Tetragonal YMn2Co2 from first principles

YMn2Co2 was built from YTi2Co2 (I4/mmm) by replacing Ti by Mn.

The geometry is from PBEsol (VASP, 500 eV cutoff) under symmetry constraints. Single-point runs followed with r2SCAN (VASP) and TM (VASP). Values from the machine-learned potential MACE-MPA-0 follow a separate relaxation.

Computing times, on virtual CPUs of a shared AMD EPYC server
Method | k-points | One run
PBEsol (VASP) | 10×10×10 | 2.7 min on 4 CPUs
r2SCAN (VASP) | 10×10×10 | 39 min on 6 CPUs
TM (VASP) | 10×10×10 | 8.1 min on 6 CPUs
MACE-MPA-0 | n/a | under 1 s on 1 CPU
One run is the wall time to compute the 5-atom cell from scratch, at fixed geometry with those k-points, plus any analysis of its bands, orbitals and charges, which differs between methods.

The formation energy's elemental references include antiferromagnetic fcc Mn. TM is Tao and Mo's meta-GGA, which comes from an expansion of the density matrix. The density of states is a broadened average over interpolated bands, and can be 20% or more from the value at the Fermi level itself. Bulk YMn2Co2 was computed with parallel spins. At its relaxed geometry under PBEsol, the lower of two antiparallel starts ends about 30 meV per magnetic atom lower, so the moment, gap and stability given are not the ground state's.

data_YMn2Co2
_symmetry_space_group_name_H-M 'I4/mmm'
_symmetry_Int_Tables_number 139
_cell_length_a 3.911
_cell_length_b 3.911
_cell_length_c 9.338
_cell_angle_alpha 90
_cell_angle_beta 90
_cell_angle_gamma 90
loop_
_atom_site_label
_atom_site_fract_x
_atom_site_fract_y
_atom_site_fract_z
Mn1 0 0.5 0.25
Co1 0 0 0.3806
Y1 0 0 0

At 0 K, MACE-MPA-0 finds no imaginary vibration in a supercell of 40 atoms. In PBEsol it is unstable against its elements.

Property | Method and value
Formation energy (eV/atom) | PBEsol gives 0.022, MACE-MPA-0 gives −0.011
Spin moment per atom (μB) | PBEsol gives 1.03, r2SCAN gives 1.23, TM gives 1.07
Volume per atom (Å³) | PBEsol gives 14.28, MACE-MPA-0 gives 15.54
Bulk modulus (GPa) | MACE-MPA-0 gives 80
Density of states at E_F (states/eV per atom) | PBEsol gives 1.35, r2SCAN gives 1.09, TM gives 1.20

It has no band gap in PBEsol, and the states at the Fermi level are mainly Mn d and Co d.